Relaxed structures: LuAlNb2O8

In LuAlNb2O8, every Al atom was replaced by Sc, Y or In. Each began in the structure of LuAlNb2O8, and the atoms and the lattice relaxed within its symmetry.

LuAlNb2O8 (Cm), relaxed in HSE06:
{"group": "Cm", "cell": {"a": 12.72, "b": 3.855, "c": 6.79, "beta": 106.73}, "sites": [["Al", "2a", 0.3023, 0.5, 0.6996], ["Lu", "2a", 0.1977, 0, 0.3112], ["Nb", "2a", 0.0975, 0, 0.7169], ["Nb", "2a", 0.3937, 0.5, 0.2606], ["O", "2a", 0.0446, 0, 0.3697], ["O", "2a", 0.1303, 0, 0.9887], ["O", "2a", 0.1396, 0.5, 0.6885], ["O", "2a", 0.2614, 0, 0.6645], ["O", "2a", 0.2617, 0.5, 0.38], ["O", "2a", 0.3554, 0.5, 0.9842], ["O", "2a", 0.3716, 0, 0.2823], ["O", "2a", 0.4442, 0.5, 0.6537]]}

LuAlNb2O8 (Cm), relaxed in r2SCAN+D3(BJ)-ATM:
{"group": "Cm", "cell": {"a": 12.707, "b": 3.859, "c": 6.774, "beta": 106.64}, "sites": [["Al", "2a", 0.302, 0.5, 0.6982], ["Lu", "2a", 0.1981, 0, 0.3108], ["Nb", "2a", 0.0979, 0, 0.7166], ["Nb", "2a", 0.394, 0.5, 0.2617], ["O", "2a", 0.0458, 0, 0.3696], ["O", "2a", 0.1292, 0, 0.9908], ["O", "2a", 0.1401, 0.5, 0.6885], ["O", "2a", 0.2603, 0.5, 0.3808], ["O", "2a", 0.2625, 0, 0.6648], ["O", "2a", 0.3546, 0.5, 0.9827], ["O", "2a", 0.3722, 0, 0.2843], ["O", "2a", 0.4433, 0.5, 0.6511]]}

LuScNb2O8 (Cm), relaxed in PBEsol:
{"group": "Cm", "cell": {"a": 13.051, "b": 3.918, "c": 6.917, "beta": 106.72}, "sites": [["Lu", "2a", 0.1974, 0, 0.2975], ["Nb", "2a", 0.0992, 0, 0.7107], ["Nb", "2a", 0.3991, 0.5, 0.284], ["O", "2a", 0.0495, 0, 0.369], ["O", "2a", 0.1296, 0.5, 0.6913], ["O", "2a", 0.1307, 0, 0.9818], ["O", "2a", 0.2502, 0, 0.6505], ["O", "2a", 0.2576, 0.5, 0.3653], ["O", "2a", 0.3619, 0.5, 0.0095], ["O", "2a", 0.3748, 0, 0.3002], ["O", "2a", 0.4477, 0.5, 0.6356], ["Sc", "2a", 0.3024, 0.5, 0.7047]]}

LuScNb2O8 (Cm), relaxed in r2SCAN:
{"group": "Cm", "cell": {"a": 13.089, "b": 3.927, "c": 6.95, "beta": 106.76}, "sites": [["Lu", "2a", 0.197, 0, 0.2977], ["Nb", "2a", 0.0989, 0, 0.7123], ["Nb", "2a", 0.3992, 0.5, 0.2822], ["O", "2a", 0.0491, 0, 0.3689], ["O", "2a", 0.1294, 0.5, 0.6918], ["O", "2a", 0.1309, 0, 0.9821], ["O", "2a", 0.25, 0, 0.6506], ["O", "2a", 0.2578, 0.5, 0.3645], ["O", "2a", 0.3623, 0.5, 0.0094], ["O", "2a", 0.3747, 0, 0.2996], ["O", "2a", 0.4481, 0.5, 0.6365], ["Sc", "2a", 0.3026, 0.5, 0.7044]]}

LuScNb2O8 (Cm), relaxed in r2SCAN+D3(BJ)-ATM:
{"group": "Cm", "cell": {"a": 13.065, "b": 3.921, "c": 6.936, "beta": 106.7}, "sites": [["Lu", "2a", 0.197, 0, 0.2975], ["Nb", "2a", 0.0989, 0, 0.7124], ["Nb", "2a", 0.3993, 0.5, 0.2822], ["O", "2a", 0.0493, 0, 0.3691], ["O", "2a", 0.1293, 0.5, 0.6918], ["O", "2a", 0.1304, 0, 0.9824], ["O", "2a", 0.2501, 0, 0.6509], ["O", "2a", 0.2578, 0.5, 0.3644], ["O", "2a", 0.3625, 0.5, 0.0091], ["O", "2a", 0.3749, 0, 0.2997], ["O", "2a", 0.4479, 0.5, 0.6361], ["Sc", "2a", 0.3026, 0.5, 0.7044]]}

YLuNb2O8 (Cm), relaxed in PBEsol:
{"group": "Cm", "cell": {"a": 13.331, "b": 3.955, "c": 7.059, "beta": 106.38}, "sites": [["Lu", "2a", 0.1962, 0, 0.2887], ["Nb", "2a", 0.0985, 0, 0.7072], ["Nb", "2a", 0.4022, 0.5, 0.295], ["O", "2a", 0.0501, 0, 0.367], ["O", "2a", 0.1226, 0.5, 0.6925], ["O", "2a", 0.1349, 0, 0.9755], ["O", "2a", 0.2398, 0, 0.6364], ["O", "2a", 0.2567, 0.5, 0.357], ["O", "2a", 0.3688, 0.5, 0.0282], ["O", "2a", 0.3755, 0, 0.3111], ["O", "2a", 0.451, 0.5, 0.6305], ["Y", "2a", 0.3037, 0.5, 0.7108]]}

YLuNb2O8 (Cm), relaxed in r2SCAN:
{"group": "Cm", "cell": {"a": 13.381, "b": 3.964, "c": 7.092, "beta": 106.41}, "sites": [["Lu", "2a", 0.1959, 0, 0.2888], ["Nb", "2a", 0.0984, 0, 0.7089], ["Nb", "2a", 0.4025, 0.5, 0.2936], ["O", "2a", 0.0498, 0, 0.3665], ["O", "2a", 0.1225, 0.5, 0.6932], ["O", "2a", 0.1347, 0, 0.9757], ["O", "2a", 0.2394, 0, 0.6368], ["O", "2a", 0.2568, 0.5, 0.356], ["O", "2a", 0.3689, 0.5, 0.0283], ["O", "2a", 0.3756, 0, 0.3107], ["O", "2a", 0.4515, 0.5, 0.6308], ["Y", "2a", 0.3041, 0.5, 0.7107]]}

YLuNb2O8 (Cm), relaxed in r2SCAN+D3(BJ)-ATM:
{"group": "Cm", "cell": {"a": 13.358, "b": 3.958, "c": 7.078, "beta": 106.35}, "sites": [["Lu", "2a", 0.1959, 0, 0.2887], ["Nb", "2a", 0.0983, 0, 0.7088], ["Nb", "2a", 0.4025, 0.5, 0.2937], ["O", "2a", 0.05, 0, 0.3668], ["O", "2a", 0.1223, 0.5, 0.6931], ["O", "2a", 0.1345, 0, 0.976], ["O", "2a", 0.2394, 0, 0.6369], ["O", "2a", 0.2568, 0.5, 0.3559], ["O", "2a", 0.3694, 0.5, 0.028], ["O", "2a", 0.3757, 0, 0.3108], ["O", "2a", 0.4513, 0.5, 0.6305], ["Y", "2a", 0.3041, 0.5, 0.7108]]}

LuInNb2O8 (Cm), relaxed in PBEsol:
{"group": "Cm", "cell": {"a": 13.221, "b": 3.916, "c": 6.998, "beta": 106.87}, "sites": [["In", "2a", 0.3063, 0.5, 0.7093], ["Lu", "2a", 0.1957, 0, 0.2937], ["Nb", "2a", 0.098, 0, 0.7108], ["Nb", "2a", 0.4006, 0.5, 0.2874], ["O", "2a", 0.0499, 0, 0.3707], ["O", "2a", 0.1258, 0.5, 0.6911], ["O", "2a", 0.1293, 0, 0.9796], ["O", "2a", 0.2474, 0, 0.6487], ["O", "2a", 0.2571, 0.5, 0.358], ["O", "2a", 0.367, 0.5, 0.0175], ["O", "2a", 0.3743, 0, 0.3037], ["O", "2a", 0.4487, 0.5, 0.6296]]}

LuInNb2O8 (Cm), relaxed in r2SCAN+D3(BJ)-ATM:
{"group": "Cm", "cell": {"a": 13.214, "b": 3.92, "c": 7.006, "beta": 106.84}, "sites": [["In", "2a", 0.3058, 0.5, 0.7081], ["Lu", "2a", 0.1957, 0, 0.2943], ["Nb", "2a", 0.0979, 0, 0.7124], ["Nb", "2a", 0.4006, 0.5, 0.2852], ["O", "2a", 0.0497, 0, 0.3702], ["O", "2a", 0.126, 0.5, 0.6914], ["O", "2a", 0.1293, 0, 0.9805], ["O", "2a", 0.2477, 0, 0.6495], ["O", "2a", 0.2573, 0.5, 0.3581], ["O", "2a", 0.3668, 0.5, 0.0161], ["O", "2a", 0.3746, 0, 0.3031], ["O", "2a", 0.4488, 0.5, 0.6311]]}

LuScNb2O8 (Cm), held on the lattice of LuAlNb2O8, relaxed in HSE06:
{"group": "Cm", "cell": {"a": 12.717, "b": 3.855, "c": 6.788, "beta": 106.69}, "sites": [["Lu", "2a", 0.1974, 0, 0.294], ["Nb", "2a", 0.0991, 0, 0.7123], ["Nb", "2a", 0.4005, 0.5, 0.2832], ["O", "2a", 0.0521, 0, 0.3749], ["O", "2a", 0.1206, 0, 0.9827], ["O", "2a", 0.1296, 0.5, 0.6952], ["O", "2a", 0.2519, 0, 0.6547], ["O", "2a", 0.2573, 0.5, 0.3625], ["O", "2a", 0.3654, 0.5, 0.0077], ["O", "2a", 0.3769, 0, 0.2981], ["O", "2a", 0.4459, 0.5, 0.6297], ["Sc", "2a", 0.3033, 0.5, 0.7049]]}

LuScNb2O8 (Cm), held on the lattice of LuAlNb2O8, relaxed in PBEsol:
{"group": "Cm", "cell": {"a": 12.725, "b": 3.863, "c": 6.749, "beta": 106.57}, "sites": [["Lu", "2a", 0.1986, 0, 0.2947], ["Nb", "2a", 0.0995, 0, 0.7117], ["Nb", "2a", 0.4008, 0.5, 0.2848], ["O", "2a", 0.0532, 0, 0.374], ["O", "2a", 0.1194, 0, 0.9853], ["O", "2a", 0.1294, 0.5, 0.6953], ["O", "2a", 0.2523, 0, 0.654], ["O", "2a", 0.2564, 0.5, 0.3622], ["O", "2a", 0.3653, 0.5, 0.0056], ["O", "2a", 0.3774, 0, 0.2992], ["O", "2a", 0.4453, 0.5, 0.6296], ["Sc", "2a", 0.3025, 0.5, 0.7036]]}

LuScNb2O8 (Cm), held on the lattice of LuAlNb2O8, relaxed in r2SCAN:
{"group": "Cm", "cell": {"a": 12.727, "b": 3.865, "c": 6.792, "beta": 106.71}, "sites": [["Lu", "2a", 0.1977, 0, 0.2949], ["Nb", "2a", 0.0994, 0, 0.7135], ["Nb", "2a", 0.4005, 0.5, 0.2827], ["O", "2a", 0.0527, 0, 0.3748], ["O", "2a", 0.1203, 0, 0.9854], ["O", "2a", 0.1294, 0.5, 0.6958], ["O", "2a", 0.2524, 0, 0.6542], ["O", "2a", 0.2563, 0.5, 0.3615], ["O", "2a", 0.3657, 0.5, 0.0056], ["O", "2a", 0.3769, 0, 0.2984], ["O", "2a", 0.4456, 0.5, 0.6295], ["Sc", "2a", 0.3031, 0.5, 0.7038]]}

LuScNb2O8 (Cm), held on the lattice of LuAlNb2O8, relaxed in r2SCAN+D3(BJ)-ATM:
{"group": "Cm", "cell": {"a": 12.707, "b": 3.859, "c": 6.774, "beta": 106.64}, "sites": [["Lu", "2a", 0.198, 0, 0.2947], ["Nb", "2a", 0.0993, 0, 0.7138], ["Nb", "2a", 0.4008, 0.5, 0.2826], ["O", "2a", 0.0531, 0, 0.3752], ["O", "2a", 0.1187, 0, 0.9859], ["O", "2a", 0.1294, 0.5, 0.6965], ["O", "2a", 0.2524, 0, 0.6545], ["O", "2a", 0.2563, 0.5, 0.3611], ["O", "2a", 0.3663, 0.5, 0.0051], ["O", "2a", 0.3772, 0, 0.2981], ["O", "2a", 0.4454, 0.5, 0.629], ["Sc", "2a", 0.303, 0.5, 0.7036]]}
